Relaxed structures: MgTi4Rh5

Films of MgTi4Rh5 with (110) faces were cut to different thicknesses. Each has the bulk's composition, and bare surfaces. The in-plane lattice was held at the bulk's, and all atoms relaxed.

MgTi4Rh5 (P4/mmm), relaxed in PBEsol:
{"group": "P4/mmm", "cell": {"a": 3.111, "c": 15.015}, "sites": [["Mg", "1a", 0, 0, 0], ["Rh", "1d", 0.5, 0.5, 0.5], ["Rh", "2h", 0.5, 0.5, 0.1092], ["Rh", "2h", 0.5, 0.5, 0.303], ["Ti", "2g", 0, 0, 0.201], ["Ti", "2g", 0, 0, 0.4018]]}

The (110) surface of MgTi4Rh5 (P4/mmm), 4.4 Å film, relaxed in r2SCAN:
20
Lattice="15.1067 0 0 0 4.4257 0 0 0 15.2015" pbc="T T F"
Mg 0 2.213 6.374
Ti 2.989 2.213 6.532
Ti 6.036 2.213 6.489
Ti 9.071 2.213 6.489
Ti 12.118 2.213 6.532
Rh 1.693 0 6.649
Rh 13.414 0 6.649
Rh 4.605 0 6.674
Rh 7.553 0 6.697
Rh 10.501 0 6.674
Rh 4.605 2.213 8.527
Rh 7.553 2.213 8.504
Rh 10.501 2.213 8.527
Rh 1.693 2.213 8.552
Rh 13.414 2.213 8.552
Ti 2.989 0 8.67
Ti 6.036 0 8.712
Ti 9.071 0 8.712
Ti 12.118 0 8.67
Mg 0 0 8.827

The (110) surface of MgTi4Rh5 (P4/mmm), 4.4 Å film, relaxed in PBEsol:
20
Lattice="15.0129 0 0 0 4.4008 0 0 0 15.2015" pbc="T T F"
Mg 0 2.2 6.337
Ti 2.969 2.2 6.531
Ti 5.996 2.2 6.486
Ti 9.017 2.2 6.486
Ti 12.044 2.2 6.531
Rh 1.674 0 6.661
Rh 4.573 0 6.683
Rh 7.506 0 6.708
Rh 10.44 0 6.683
Rh 13.339 0 6.661
Rh 1.674 2.2 8.54
Rh 4.573 2.2 8.519
Rh 7.506 2.2 8.494
Rh 10.44 2.2 8.519
Rh 13.339 2.2 8.54
Ti 2.969 0 8.671
Ti 5.996 0 8.715
Ti 9.017 0 8.715
Ti 12.044 0 8.671
Mg 0 0 8.864

The (110) surface of MgTi4Rh5 (P4/mmm), 6.6 Å film, relaxed in r2SCAN:
30
Lattice="15.1067 0 0 0 4.4257 0 0 0 17.403" pbc="T T F"
Mg 0 2.213 6.301
Ti 6.027 2.213 6.444
Ti 9.08 2.213 6.444
Ti 3.006 2.213 6.494
Ti 12.101 2.213 6.494
Rh 1.682 0 6.634
Rh 13.425 0 6.634
Rh 4.591 0 6.679
Rh 7.553 0 6.688
Rh 10.516 0 6.679
Mg 0 0 8.701
Ti 2.967 0 8.701
Ti 6.036 0 8.701
Ti 9.071 0 8.701
Ti 12.14 0 8.701
Rh 1.678 2.213 8.701
Rh 4.622 2.213 8.701
Rh 7.553 2.213 8.701
Rh 10.485 2.213 8.701
Rh 13.429 2.213 8.701
Rh 4.591 0 10.724
Rh 7.553 0 10.715
Rh 10.516 0 10.724
Rh 1.682 0 10.769
Rh 13.425 0 10.769
Ti 3.006 2.213 10.909
Ti 12.101 2.213 10.909
Ti 6.027 2.213 10.959
Ti 9.08 2.213 10.959
Mg 0 2.213 11.102

The (110) surface of MgTi4Rh5 (P4/mmm), 6.6 Å film, relaxed in PBEsol:
30
Lattice="15.0129 0 0 0 4.4008 0 0 0 17.403" pbc="T T F"
Mg 0 2.2 6.279
Ti 2.985 2.2 6.507
Ti 5.99 2.2 6.46
Ti 9.023 2.2 6.46
Ti 12.028 2.2 6.507
Rh 1.673 0 6.64
Rh 13.34 0 6.64
Rh 4.56 0 6.686
Rh 7.506 0 6.696
Rh 10.453 0 6.686
Mg 0 0 8.701
Ti 2.952 0 8.701
Ti 5.999 0 8.701
Ti 9.014 0 8.701
Ti 12.061 0 8.701
Rh 1.662 2.2 8.701
Rh 4.591 2.2 8.701
Rh 7.506 2.2 8.701
Rh 10.422 2.2 8.701
Rh 13.35 2.2 8.701
Rh 4.56 0 10.717
Rh 7.506 0 10.707
Rh 10.453 0 10.717
Rh 1.673 0 10.763
Rh 13.34 0 10.763
Ti 2.985 2.2 10.896
Ti 5.99 2.2 10.943
Ti 9.023 2.2 10.943
Ti 12.028 2.2 10.896
Mg 0 2.2 11.124

The (110) surface of MgTi4Rh5 (P4/mmm), 8.8 Å film, relaxed in r2SCAN:
40
Lattice="15.1067 0 0 0 4.4257 0 0 0 19.6045" pbc="T T F"
Mg 0 2.213 6.269
Ti 6.041 2.213 6.42
Ti 9.066 2.213 6.42
Ti 3.006 2.213 6.472
Ti 12.101 2.213 6.472
Rh 1.693 0 6.644
Rh 13.413 0 6.644
Rh 4.606 0 6.693
Rh 7.553 0 6.7
Rh 10.501 0 6.693
Mg 0 0 8.694
Ti 2.959 0 8.679
Ti 6.031 0 8.673
Ti 9.076 0 8.673
Ti 12.148 0 8.679
Rh 1.649 2.213 8.676
Rh 4.595 2.213 8.695
Rh 7.553 2.213 8.701
Rh 10.512 2.213 8.695
Rh 13.458 2.213 8.676
Rh 1.649 0 10.929
Rh 4.595 0 10.91
Rh 7.553 0 10.903
Rh 10.512 0 10.91
Rh 13.458 0 10.929
Mg 0 2.213 10.911
Ti 2.959 2.213 10.926
Ti 6.031 2.213 10.931
Ti 9.076 2.213 10.931
Ti 12.148 2.213 10.926
Rh 4.606 2.213 12.912
Rh 7.553 2.213 12.904
Rh 10.501 2.213 12.912
Rh 1.693 2.213 12.96
Rh 13.413 2.213 12.96
Ti 3.006 0 13.132
Ti 12.101 0 13.132
Ti 6.041 0 13.184
Ti 9.066 0 13.184
Mg 0 0 13.335

The (110) surface of MgTi4Rh5 (P4/mmm), 8.8 Å film, relaxed in PBEsol:
40
Lattice="15.0129 0 0 0 4.4008 0 0 0 19.6045" pbc="T T F"
Mg 0 2.2 6.255
Ti 6.009 2.2 6.442
Ti 9.004 2.2 6.442
Ti 2.995 2.2 6.494
Ti 12.018 2.2 6.494
Rh 1.685 0 6.656
Rh 4.578 0 6.705
Rh 7.506 0 6.711
Rh 10.435 0 6.705
Rh 13.328 0 6.656
Mg 0 0 8.701
Ti 2.947 0 8.69
Ti 5.995 0 8.687
Ti 9.017 0 8.687
Ti 12.066 0 8.69
Rh 1.64 2.2 8.675
Rh 4.565 2.2 8.699
Rh 7.506 2.2 8.7
Rh 10.448 2.2 8.699
Rh 13.373 2.2 8.675
Rh 1.64 0 10.929
Rh 4.565 0 10.905
Rh 7.506 0 10.904
Rh 10.448 0 10.905
Rh 13.373 0 10.929
Mg 0 2.2 10.903
Ti 2.947 2.2 10.915
Ti 5.995 2.2 10.918
Ti 9.017 2.2 10.918
Ti 12.066 2.2 10.915
Rh 1.685 2.2 12.949
Rh 4.578 2.2 12.899
Rh 7.506 2.2 12.894
Rh 10.435 2.2 12.899
Rh 13.328 2.2 12.949
Ti 2.995 0 13.111
Ti 12.018 0 13.111
Ti 6.009 0 13.162
Ti 9.004 0 13.162
Mg 0 0 13.349
